Orthorhombic Ga3BP4 from first principles

This crystal was modelled from GaP (P42/mnm) by replacing 25% of the Ga by B in an ordered pattern.

We optimised the atoms and lattice with plane-wave r2SCAN in VASP, keeping the symmetry. We then ran evGW0@PBEsol (VASP) on the result. For comparison we relaxed it with PBEsol (VASP).

Computing times, on virtual CPUs of a shared Intel Xeon server
Method | k-points | One run
r2SCAN (VASP) | 6×6×10 | 4.8 min on 2 CPUs
PBEsol (VASP) | 6×6×10 | 4 min on 1 CPU
r2SCAN-L (VASP) | 6×6×10 | 98 s on 6 CPUs
HSE06 (VASP) | 3×3×6 | 6.5 min on 16 CPUs
evGW0@PBEsol (VASP) | 2×2×4 | 18 min on 16 CPUs
One run is the wall time to compute the 8-atom cell from scratch, at fixed geometry with those k-points, plus any analysis of its bands, orbitals and charges, which differs between methods.

The evGW0@PBEsol gap is rough, as its basis and k-mesh aren't fully converged. The formation energy's elemental references include orthorhombic P.

Band gap (eV): r2SCAN gives 1.05, evGW0@PBEsol gives 1.56, PBEsol gives 0.65
Formation energy (eV/atom): r2SCAN gives −0.252, PBEsol gives −0.166
Volume per atom (Å³): r2SCAN gives 18.95, PBEsol gives 18.78
Bulk modulus (GPa): r2SCAN gives 91, PBEsol gives 88

In r2SCAN the gap is indirect; the valence edge is mainly P p; the conduction edge is mainly Ga s and P s.

At 0 K, PBEsol finds no imaginary vibration at the zone centre. Its r2SCAN energy of mixing from GaP and BP in the P42/mnm structure is +157 meV/atom.

data_Ga3BP4
_symmetry_space_group_name_H-M 'Amm2'
_symmetry_Int_Tables_number 38
_cell_length_a 3.676
_cell_length_b 9.228
_cell_length_c 8.937
_cell_angle_alpha 90
_cell_angle_beta 90
_cell_angle_gamma 90
loop_
_atom_site_label
_atom_site_fract_x
_atom_site_fract_y
_atom_site_fract_z
P1 0 0.1683 0.0204
P2 0.5 0 0.6777
P3 0.5 0 0.2937
B1 0 0 0.1699
Ga1 0 0 0.8263
Ga2 0.5 0.1808 0.4958